Relaxed structures: Sr2SnSe3

In Sr2SnSe3, every Sn atom was replaced by Ge or Pb. Each began in the structure of Sr2SnSe3, and the atoms and the lattice relaxed within its symmetry.

Sr2SnSe3 (P-3m1), relaxed in AM05 (VASP):
{"group": "P-3m1", "cell": {"a": 4.356, "c": 10.695}, "sites": [["Se", "1b", 0, 0, 0.5], ["Se", "2d", "1/3", "2/3", 0.8393], ["Sn", "1a", 0, 0, 0], ["Sr", "2d", "1/3", "2/3", 0.3302]]}

Sr2SnSe3 (P-3m1), relaxed in MS0 (VASP):
{"group": "P-3m1", "cell": {"a": 4.402, "c": 10.79}, "sites": [["Se", "1b", 0, 0, 0.5], ["Se", "2d", "1/3", "2/3", 0.8393], ["Sn", "1a", 0, 0, 0], ["Sr", "2d", "1/3", "2/3", 0.3299]]}

Sr2GeSe3 (P-3m1), relaxed in MS0 (VASP):
{"group": "P-3m1", "cell": {"a": 4.322, "c": 10.555}, "sites": [["Ge", "1a", 0, 0, 0], ["Se", "1b", 0, 0, 0.5], ["Se", "2d", "1/3", "2/3", 0.854], ["Sr", "2d", "1/3", "2/3", 0.3233]]}

Sr2PbSe3 (P-3m1), relaxed in PBEsol (GPAW):
{"group": "P-3m1", "cell": {"a": 4.366, "c": 10.716}, "sites": [["Pb", "1a", 0, 0, 0], ["Se", "1b", 0, 0, 0.5], ["Se", "2d", "1/3", "2/3", 0.8343], ["Sr", "2d", "1/3", "2/3", 0.332]]}

Sr2PbSe3 (P-3m1), relaxed in AM05 (VASP):
{"group": "P-3m1", "cell": {"a": 4.383, "c": 10.755}, "sites": [["Pb", "1a", 0, 0, 0], ["Se", "1b", 0, 0, 0.5], ["Se", "2d", "1/3", "2/3", 0.8346], ["Sr", "2d", "1/3", "2/3", 0.3319]]}

Sr2PbSe3 (P-3m1), relaxed in MS0 (VASP):
{"group": "P-3m1", "cell": {"a": 4.431, "c": 10.84}, "sites": [["Pb", "1a", 0, 0, 0], ["Se", "1b", 0, 0, 0.5], ["Se", "2d", "1/3", "2/3", 0.8352], ["Sr", "2d", "1/3", "2/3", 0.3315]]}

Sr2GeSe3 (P-3m1), held on the lattice of Sr2SnSe3, relaxed in PBEsol (GPAW):
{"group": "P-3m1", "cell": {"a": 4.339, "c": 10.659}, "sites": [["Ge", "1a", 0, 0, 0], ["Se", "1b", 0, 0, 0.5], ["Se", "2d", "1/3", "2/3", 0.854], ["Sr", "2d", "1/3", "2/3", 0.3236]]}

Sr2GeSe3 (P-3m1), held on the lattice of Sr2SnSe3, relaxed in r2SCAN (VASP):
{"group": "P-3m1", "cell": {"a": 4.395, "c": 10.772}, "sites": [["Ge", "1a", 0, 0, 0], ["Se", "1b", 0, 0, 0.5], ["Se", "2d", "1/3", "2/3", 0.8525], ["Sr", "2d", "1/3", "2/3", 0.3239]]}

Sr2GeSe3 (P-3m1), held on the lattice of Sr2SnSe3, relaxed in MS0 (VASP):
{"group": "P-3m1", "cell": {"a": 4.402, "c": 10.79}, "sites": [["Ge", "1a", 0, 0, 0], ["Se", "1b", 0, 0, 0.5], ["Se", "2d", "1/3", "2/3", 0.8535], ["Sr", "2d", "1/3", "2/3", 0.3235]]}
